Relaxed structures: Zn5SSe3Te

In Zn5SSe3Te, every Zn atom was replaced by Cd or Hg. Each began in the structure of Zn5SSe3Te, and the atoms and the lattice relaxed within its symmetry.

Zn5SSe3Te (Imm2), relaxed in r2SCAN (our DFT code):
{"group": "Imm2", "cell": {"a": 4.039, "b": 4.04, "c": 28.388}, "sites": [["S", "2b", 0, 0.5, 0.1449], ["Se", "2b", 0, 0.5, 0.3539], ["Se", "2b", 0, 0.5, 0.5515], ["Se", "2b", 0, 0.5, 0.9528], ["Te", "2b", 0, 0.5, 0.7469], ["Zn", "2a", 0, 0, 0.0022], ["Zn", "2a", 0, 0, 0.1895], ["Zn", "2a", 0, 0, 0.4034], ["Zn", "2a", 0, 0, 0.6007], ["Zn", "2a", 0, 0, 0.8043]]}

Zn5SSe3Te (Imm2), relaxed in SG4 (VASP):
{"group": "Imm2", "cell": {"a": 4.015, "b": 4.016, "c": 28.213}, "sites": [["S", "2a", 0, 0, 0.1451], ["Se", "2a", 0, 0, 0.3538], ["Se", "2a", 0, 0, 0.5516], ["Se", "2a", 0, 0, 0.9527], ["Te", "2a", 0, 0, 0.7468], ["Zn", "2b", 0, 0.5, 0.0022], ["Zn", "2b", 0, 0.5, 0.1893], ["Zn", "2b", 0, 0.5, 0.4033], ["Zn", "2b", 0, 0.5, 0.601], ["Zn", "2b", 0, 0.5, 0.8042]]}

Cd5SSe3Te (Imm2), relaxed in r2SCAN (our DFT code):
{"group": "Imm2", "cell": {"a": 4.372, "b": 4.373, "c": 30.657}, "sites": [["Cd", "2b", 0, 0.5, 0.0021], ["Cd", "2b", 0, 0.5, 0.1899], ["Cd", "2b", 0, 0.5, 0.4033], ["Cd", "2b", 0, 0.5, 0.6006], ["Cd", "2b", 0, 0.5, 0.804], ["S", "2a", 0, 0, 0.1451], ["Se", "2a", 0, 0, 0.3538], ["Se", "2a", 0, 0, 0.5515], ["Se", "2a", 0, 0, 0.9527], ["Te", "2a", 0, 0, 0.747]]}

Cd5SSe3Te (Imm2), relaxed in PBEsol (our DFT code):
{"group": "Imm2", "cell": {"a": 4.332, "b": 4.332, "c": 30.407}, "sites": [["Cd", "2a", 0, 0, 0.0021], ["Cd", "2a", 0, 0, 0.1899], ["Cd", "2a", 0, 0, 0.4032], ["Cd", "2a", 0, 0, 0.6008], ["Cd", "2a", 0, 0, 0.8039], ["S", "2b", 0, 0.5, 0.1452], ["Se", "2b", 0, 0.5, 0.3536], ["Se", "2b", 0, 0.5, 0.5515], ["Se", "2b", 0, 0.5, 0.9527], ["Te", "2b", 0, 0.5, 0.747]]}

Cd5SSe3Te (Imm2), relaxed in SG4 (VASP):
{"group": "Imm2", "cell": {"a": 4.338, "b": 4.339, "c": 30.441}, "sites": [["Cd", "2b", 0, 0.5, 0.0021], ["Cd", "2b", 0, 0.5, 0.1899], ["Cd", "2b", 0, 0.5, 0.4032], ["Cd", "2b", 0, 0.5, 0.6009], ["Cd", "2b", 0, 0.5, 0.8039], ["S", "2a", 0, 0, 0.1453], ["Se", "2a", 0, 0, 0.3536], ["Se", "2a", 0, 0, 0.5516], ["Se", "2a", 0, 0, 0.9527], ["Te", "2a", 0, 0, 0.7469]]}

Hg5SSe3Te (Imm2), relaxed in r2SCAN (our DFT code):
{"group": "Imm2", "cell": {"a": 4.408, "b": 4.408, "c": 30.829}, "sites": [["Hg", "2b", 0, 0.5, 0.1965], ["Hg", "2b", 0, 0.5, 0.3992], ["Hg", "2b", 0, 0.5, 0.5969], ["Hg", "2b", 0, 0.5, 0.8095], ["Hg", "2b", 0, 0.5, 0.9979], ["S", "2a", 0, 0, 0.3546], ["Se", "2a", 0, 0, 0.1465], ["Se", "2a", 0, 0, 0.5474], ["Se", "2a", 0, 0, 0.9485], ["Te", "2a", 0, 0, 0.753]]}

Hg5SSe3Te (Imm2), relaxed in PBEsol (our DFT code):
{"group": "Imm2", "cell": {"a": 4.368, "b": 4.368, "c": 30.593}, "sites": [["Hg", "2b", 0, 0.5, 0.0021], ["Hg", "2b", 0, 0.5, 0.1905], ["Hg", "2b", 0, 0.5, 0.403], ["Hg", "2b", 0, 0.5, 0.601], ["Hg", "2b", 0, 0.5, 0.8034], ["S", "2a", 0, 0, 0.1455], ["Se", "2a", 0, 0, 0.3533], ["Se", "2a", 0, 0, 0.5515], ["Se", "2a", 0, 0, 0.9525], ["Te", "2a", 0, 0, 0.747]]}
